Trigonal SrCa2Nb3O9 from first principles

This crystal was derived from SrNbO3 (Pm-3m) by replacing 66.7% of the Sr by Ca in an ordered pattern.

r2SCAN: meta-GGA DFT (VASP), gave the structure
MACE-MPA-0: machine-learned potential, relaxed for itself
optPBE-vdW: plane-wave DFT (VASP), relaxed for itself

Computing times, on virtual CPUs of a shared AMD EPYC server
Method | k-points | One run
r2SCAN (VASP) | 7×7×5 | not given
optPBE-vdW (VASP) | 7×7×5 | not given
MACE-MPA-0 | n/a | under 1 s on 1 CPU
PBEsol+DMFT (w2dynamics) | 8×8×6 | 27 min on 8 CPUs
One run is the wall time to compute the 15-atom cell from scratch, at fixed geometry with those k-points, plus any analysis of its bands, orbitals and charges, which differs between methods. DMFT's k-points and times are for primitive cells, which can have fewer atoms, and one run covers its bands and all the iterations of its loop.

A machine-learned potential finds that this structure, once disturbed, distorts and gains at least 33 meV per atom. optPBE-vdW is a nonlocal van der Waals functional whose exchange was fitted to molecular dimers. The density of states is a broadened average over interpolated bands, and can be 20% or more from the value at the Fermi level itself.

The crystal is trigonal (P-3m1). Its primitive cell in extended XYZ format, in Å:
15
Lattice="4.0105 0 4.0105 0 4.0105 4.0105 -4.0144 -4.0144 4.0144" pbc="T T T"
O 0 1.988 2.022
O -0.001 2.021 6
O -0.003 -2.008 6.018
O 1.988 0 2.022
O 2.021 -0.001 6
O -2.008 -0.003 6.018
O -2.008 -2.008 4.013
O 1.988 1.988 4.011
O 2.021 2.021 8.022
Ca -0.065 -0.065 0.065
Ca 0.064 0.064 3.947
Sr -0.003 -0.003 8.024
Nb -2.004 -2.004 6.014
Nb 2.005 2.005 6.016
Nb -2.012 -2.012 2.012

Property | Method and value
Formation energy (eV/atom) | r2SCAN gives −3.065, MACE-MPA-0 gives −2.845, optPBE-vdW gives −3.036
Volume per atom (Å³) | r2SCAN gives 12.91, MACE-MPA-0 gives 13.33, optPBE-vdW gives 13.19
Density of states within 0.4 eV of E_F (states/eV per atom) | r2SCAN gives 0.24, optPBE-vdW gives 0.26

It has no band gap in r2SCAN, and the states at the Fermi level are mainly Nb d. Dynamical mean-field theory (PBEsol+DMFT in w2dynamics; U = 3.1 eV and J = 0.48 eV on Nb d; a static U of 8 eV on O p) describes the paramagnet at 600 K. Such results depend on U and J, and some true Mott insulators stay metals. The paramagnet is a Fermi liquid. It has a mass enhancement of 1.2 and no large unscreened d moment.

At 0 K, MACE-MPA-0 finds it unstable, with imaginary vibration at the zone centre (down to 153i cm⁻¹).